Relaxed structures: In2Ga3P5

The amount of Hg in In2Ga3P5 was varied, by putting it in place of one In atom (site 2 of 2) in cells of 40 and 20 atoms. In each cell the atoms and the lattice relaxed.

Hg substituting for In (site 2 of 2) in In2Ga3P5 (R3m), 12.5% Hg, spin-polarized, relaxed in PBEsol:
{"group": "R3m", "cell": {"a": 7.9, "c": 49.035}, "sites": [["Ga", "3a", 0, 0, 0.0004], ["Ga", "3a", 0, 0, 0.3964], ["Ga", "3a", 0, 0, 0.6031], ["Ga", "9b", 0.0003, 0.5001, 0.3967], ["Ga", "9b", 0.1667, 0.3334, 0.3332], ["Ga", "9b", 0.167, 0.334, 0.9368], ["Hg", "3a", 0, 0, 0.2055], ["In", "3a", 0, 0, 0.798], ["In", "9b", 0.0026, 0.5013, 0.2027], ["In", "9b", 0.1671, 0.3343, 0.1315], ["P", "3a", 0, 0, 0.0485], ["P", "3a", 0, 0, 0.2556], ["P", "3a", 0, 0, 0.4442], ["P", "3a", 0, 0, 0.6513], ["P", "3a", 0, 0, 0.8494], ["P", "9b", 0.0012, 0.5006, 0.6516], ["P", "9b", 0.006, 0.503, 0.8493], ["P", "9b", 0.1668, 0.3335, 0.7779], ["P", "9b", 0.1668, 0.3336, 0.5879], ["P", "9b", 0.1669, 0.3337, 0.3814]]}

Hg substituting for In (site 2 of 2) in In2Ga3P5 (R3m), 25% Hg, spin-polarized, relaxed in PBEsol (doubtful: the k-mesh, or the interpolation on it, may be too coarse):
20
Lattice="-3.9838 0 0 1.9919 -3.4501 0 0 2.3001 32.3573" pbc="T T T"
P -1.992 -1.15 0.703
Ga -1.992 -1.15 3.058
P 0 -2.3 3.77
Hg 0 -2.3 6.247
P 0 0 7.323
In 0 0 9.824
P -1.992 -1.15 10.806
Ga -1.992 -1.15 13.136
P 0 -2.3 13.859
Ga -1.992 1.15 16.202
P 0 0 16.924
Ga 0 0 19.267
P -1.992 -1.15 19.983
In -1.992 -1.15 22.515
P -1.992 1.15 23.477
In -1.992 1.15 25.993
P 0 0 26.945
Ga 0 0 29.284
P -1.992 -1.15 29.998
Ga 1.992 -1.15 32.349
